Relaxed structures: SnSb2Te4

In SnSb2Te4, one Te atom in 16 (6-fold site) was replaced by As, Br or Bi. All runs used one cell of 28 atoms, in which the atoms and the lattice relaxed.

SnSb2Te4 (R-3m), relaxed in rev-vdW-DF2 (VASP):
{"group": "R-3m", "cell": {"a": 4.367, "c": 41.436}, "sites": [["Sb", "6c", 0, 0, 0.4267], ["Sn", "3a", 0, 0, 0], ["Te", "6c", 0, 0, 0.134], ["Te", "6c", 0, 0, 0.2876]]}

As substituting for Te (6-fold site) in SnSb2Te4 (R-3m), 1 in 16, relaxed in rev-vdW-DF2 (VASP):
{"group": "R3m", "cell": {"a": 8.654, "c": 41.154}, "sites": [["As", "3a", 0, 0, 0.7125], ["Sb", "3a", 0, 0, 0.4277], ["Sb", "3a", 0, 0, 0.5704], ["Sb", "9b", 0.0111, 0.5056, 0.4248], ["Sb", "9b", 0.1692, 0.3383, 0.9078], ["Sn", "3a", 0, 0, 0.9985], ["Sn", "9b", 0.1771, 0.3541, 0.3368], ["Te", "3a", 0, 0, 0.1316], ["Te", "3a", 0, 0, 0.2899], ["Te", "3a", 0, 0, 0.8664], ["Te", "9b", 0.0031, 0.5016, 0.2873], ["Te", "9b", 0.0046, 0.5023, 0.8643], ["Te", "9b", 0.1668, 0.3336, 0.0453], ["Te", "9b", 0.1683, 0.3366, 0.468]]}

Br substituting for Te (6-fold site) in SnSb2Te4 (R-3m), 1 in 16, relaxed in rev-vdW-DF2 (VASP):
{"group": "R3m", "cell": {"a": 8.776, "c": 41.234}, "sites": [["Br", "3a", 0, 0, 0.7125], ["Sb", "3a", 0, 0, 0.4269], ["Sb", "3a", 0, 0, 0.5743], ["Sb", "9b", 0.0028, 0.5014, 0.5724], ["Sb", "9b", 0.1678, 0.3356, 0.7606], ["Sn", "3a", 0, 0, 0.0011], ["Sn", "9b", 0.0045, 0.5023, 0.9988], ["Te", "3a", 0, 0, 0.1331], ["Te", "3a", 0, 0, 0.2889], ["Te", "3a", 0, 0, 0.8655], ["Te", "9b", 0.0008, 0.5004, 0.1342], ["Te", "9b", 0.1669, 0.3338, 0.0461], ["Te", "9b", 0.1671, 0.3342, 0.1996], ["Te", "9b", 0.1672, 0.3343, 0.6209]]}

Bi substituting for Te (6-fold site) in SnSb2Te4 (R-3m), 1 in 16, relaxed in rev-vdW-DF2 (VASP):
{"group": "R3m", "cell": {"a": 8.711, "c": 41.306}, "sites": [["Bi", "3a", 0, 0, 0.287], ["Sb", "3a", 0, 0, 0.4289], ["Sb", "3a", 0, 0, 0.5728], ["Sb", "9b", 0.0009, 0.5004, 0.4266], ["Sb", "9b", 0.1675, 0.335, 0.9063], ["Sn", "3a", 0, 0, 0.001], ["Sn", "9b", 0.0032, 0.5016, 0.9991], ["Te", "3a", 0, 0, 0.1344], ["Te", "3a", 0, 0, 0.7124], ["Te", "3a", 0, 0, 0.8638], ["Te", "9b", 0.0001, 0.5001, 0.2877], ["Te", "9b", 0.0006, 0.5003, 0.8652], ["Te", "9b", 0.1673, 0.3346, 0.0463], ["Te", "9b", 0.1678, 0.3356, 0.4687]]}
